Relaxed structures: BaLaPd2Sb2

In BaLaPd2Sb2, one Sb atom in 8 was replaced by P, Pb or Bi. All runs used one cell of 24 atoms, in which the atoms and the lattice relaxed.

BaLaPd2Sb2 (P-3m1), relaxed in HSE06:
{"group": "P-3m1", "cell": {"a": 4.604, "c": 9.067}, "sites": [["Ba", "1a", 0, 0, 0], ["La", "1b", 0, 0, 0.5], ["Pd", "2d", "1/3", "2/3", 0.2757], ["Sb", "2d", "1/3", "2/3", 0.7311]]}

P substituting for Sb in BaLaPd2Sb2 (P-3m1), 1 in 8, relaxed in r2SCAN:
{"group": "P3m1", "cell": {"a": 9.129, "c": 9.075}, "sites": [["Ba", "1a", 0, 0, 0.9997], ["Ba", "3d", 0.5027, 0.0054, 0.0072], ["La", "1a", 0, 0, 0.4987], ["La", "3d", 0.5051, 0.0102, 0.4917], ["P", "1c", "2/3", "1/3", 0.2807], ["Pd", "1b", "1/3", "2/3", 0.2755], ["Pd", "1c", "2/3", "1/3", 0.7279], ["Pd", "3d", 0.1668, 0.3335, 0.7225], ["Pd", "3d", 0.3578, 0.1789, 0.2719], ["Sb", "1b", "1/3", "2/3", 0.7311], ["Sb", "3d", 0.1645, 0.329, 0.2679], ["Sb", "3d", 0.3335, 0.1667, 0.7343]]}

P substituting for Sb in BaLaPd2Sb2 (P-3m1), 1 in 8, relaxed in PBEsol:
{"group": "P3m1", "cell": {"a": 9.036, "c": 8.909}, "sites": [["Ba", "1c", "2/3", "1/3", 0.9998], ["Ba", "3d", 0.169, 0.3381, 0.007], ["La", "1c", "2/3", "1/3", 0.4998], ["La", "3d", 0.1721, 0.3442, 0.4926], ["P", "1b", "1/3", "2/3", 0.2832], ["Pd", "1a", 0, 0, 0.2749], ["Pd", "1b", "1/3", "2/3", 0.7277], ["Pd", "3d", 0.0246, 0.5123, 0.27], ["Pd", "3d", 0.3332, 0.1666, 0.7205], ["Sb", "1a", 0, 0, 0.7291], ["Sb", "3d", 0, 0.5, 0.7352], ["Sb", "3d", 0.3381, 0.169, 0.2698]]}

P substituting for Sb in BaLaPd2Sb2 (P-3m1), 1 in 8, relaxed in HSE06:
{"group": "P3m1", "cell": {"a": 9.119, "c": 9.043}, "sites": [["Ba", "1c", "2/3", "1/3", 0.9997], ["Ba", "3d", 0.1694, 0.3388, 0.9921], ["La", "1c", "2/3", "1/3", 0.5024], ["La", "3d", 0.1723, 0.3445, 0.5094], ["P", "1b", "1/3", "2/3", 0.7172], ["Pd", "1a", 0, 0, 0.7239], ["Pd", "1b", "1/3", "2/3", 0.2711], ["Pd", "3d", 0.0229, 0.5115, 0.7285], ["Pd", "3d", 0.333, 0.1665, 0.2769], ["Sb", "1a", 0, 0, 0.271], ["Sb", "3d", 0.0003, 0.5002, 0.2666], ["Sb", "3d", 0.3375, 0.1687, 0.7314]]}

Pb substituting for Sb in BaLaPd2Sb2 (P-3m1), 1 in 8, relaxed in r2SCAN:
{"group": "P3m1", "cell": {"a": 9.294, "c": 8.962}, "sites": [["Ba", "1c", "2/3", "1/3", 0.9924], ["Ba", "3d", 0.1693, 0.3386, 0.0026], ["La", "1c", "2/3", "1/3", 0.502], ["La", "3d", 0.1537, 0.3073, 0.5062], ["Pb", "1b", "1/3", "2/3", 0.3164], ["Pd", "1a", 0, 0, 0.271], ["Pd", "1b", "1/3", "2/3", 0.6545], ["Pd", "3d", 0.3348, 0.1674, 0.7254], ["Pd", "3d", 0.5023, 0.0045, 0.278], ["Sb", "1a", 0, 0, 0.7566], ["Sb", "3d", 0.0049, 0.5025, 0.7274], ["Sb", "3d", 0.3328, 0.1664, 0.2628]]}

Pb substituting for Sb in BaLaPd2Sb2 (P-3m1), 1 in 8, relaxed in PBEsol:
{"group": "P3m1", "cell": {"a": 9.317, "c": 8.429}, "sites": [["Ba", "1c", "2/3", "1/3", 0.9848], ["Ba", "3d", 0.1732, 0.3464, 0.9985], ["La", "1c", "2/3", "1/3", 0.4955], ["La", "3d", 0.1459, 0.2918, 0.5002], ["Pb", "1b", "1/3", "2/3", 0.319], ["Pd", "1a", 0, 0, 0.2565], ["Pd", "1b", "1/3", "2/3", 0.6668], ["Pd", "3d", 0.3345, 0.1673, 0.7296], ["Pd", "3d", 0.5017, 0.0034, 0.3306], ["Sb", "1a", 0, 0, 0.7714], ["Sb", "3d", 0.0053, 0.5027, 0.697], ["Sb", "3d", 0.3374, 0.1687, 0.246]]}

Pb substituting for Sb in BaLaPd2Sb2 (P-3m1), 1 in 8, relaxed in HSE06:
{"group": "P3m1", "cell": {"a": 9.358, "c": 8.743}, "sites": [["Ba", "1c", "2/3", "1/3", 0.9907], ["Ba", "3d", 0.1688, 0.3376, 0.0001], ["La", "1c", "2/3", "1/3", 0.5008], ["La", "3d", 0.1498, 0.2996, 0.5047], ["Pb", "1b", "1/3", "2/3", 0.3228], ["Pd", "1a", 0, 0, 0.2642], ["Pd", "1b", "1/3", "2/3", 0.6577], ["Pd", "3d", 0.3352, 0.1676, 0.7268], ["Pd", "3d", 0.5016, 0.0032, 0.298], ["Sb", "1a", 0, 0, 0.758], ["Sb", "3d", 0.0059, 0.503, 0.714], ["Sb", "3d", 0.3335, 0.1668, 0.2583]]}

Bi substituting for Sb in BaLaPd2Sb2 (P-3m1), 1 in 8, relaxed in r2SCAN:
{"group": "P3m1", "cell": {"a": 9.246, "c": 9.105}, "sites": [["Ba", "1b", "1/3", "2/3", 0.9997], ["Ba", "3d", 0.3354, 0.1677, 0.0025], ["Bi", "1a", 0, 0, 0.7357], ["La", "1b", "1/3", "2/3", 0.4996], ["La", "3d", 0.3353, 0.1677, 0.4978], ["Pd", "1a", 0, 0, 0.2771], ["Pd", "1c", "2/3", "1/3", 0.7233], ["Pd", "3d", 0, 0.5, 0.2762], ["Pd", "3d", 0.1709, 0.3417, 0.7216], ["Sb", "1c", "2/3", "1/3", 0.2679], ["Sb", "3d", 0.1667, 0.3333, 0.2681], ["Sb", "3d", 0.5011, 0.0021, 0.7326]]}

Bi substituting for Sb in BaLaPd2Sb2 (P-3m1), 1 in 8, relaxed in PBEsol:
{"group": "P3m1", "cell": {"a": 9.158, "c": 8.925}, "sites": [["Ba", "1b", "1/3", "2/3", 0.9995], ["Ba", "3d", 0.3358, 0.1679, 0.0026], ["Bi", "1a", 0, 0, 0.7363], ["La", "1b", "1/3", "2/3", 0.4997], ["La", "3d", 0.3351, 0.1676, 0.4982], ["Pd", "1a", 0, 0, 0.2758], ["Pd", "1c", "2/3", "1/3", 0.7231], ["Pd", "3d", 0.0001, 0.5, 0.2754], ["Pd", "3d", 0.1708, 0.3415, 0.7209], ["Sb", "1c", "2/3", "1/3", 0.2697], ["Sb", "3d", 0.1666, 0.3332, 0.2696], ["Sb", "3d", 0.5011, 0.0021, 0.7319]]}

Bi substituting for Sb in BaLaPd2Sb2 (P-3m1), 1 in 8, relaxed in HSE06:
{"group": "P3m1", "cell": {"a": 9.237, "c": 9.071}, "sites": [["Ba", "1c", "2/3", "1/3", 0], ["Ba", "3d", 0.1655, 0.3311, 0.9971], ["Bi", "1b", "1/3", "2/3", 0.2652], ["La", "1c", "2/3", "1/3", 0.5011], ["La", "3d", 0.1656, 0.3312, 0.5027], ["Pd", "1a", 0, 0, 0.2762], ["Pd", "1b", "1/3", "2/3", 0.7232], ["Pd", "3d", 0.3334, 0.1667, 0.7242], ["Pd", "3d", 0.5041, 0.0082, 0.2773], ["Sb", "1a", 0, 0, 0.731], ["Sb", "3d", 0, 0.5, 0.7308], ["Sb", "3d", 0.3311, 0.1656, 0.269]]}
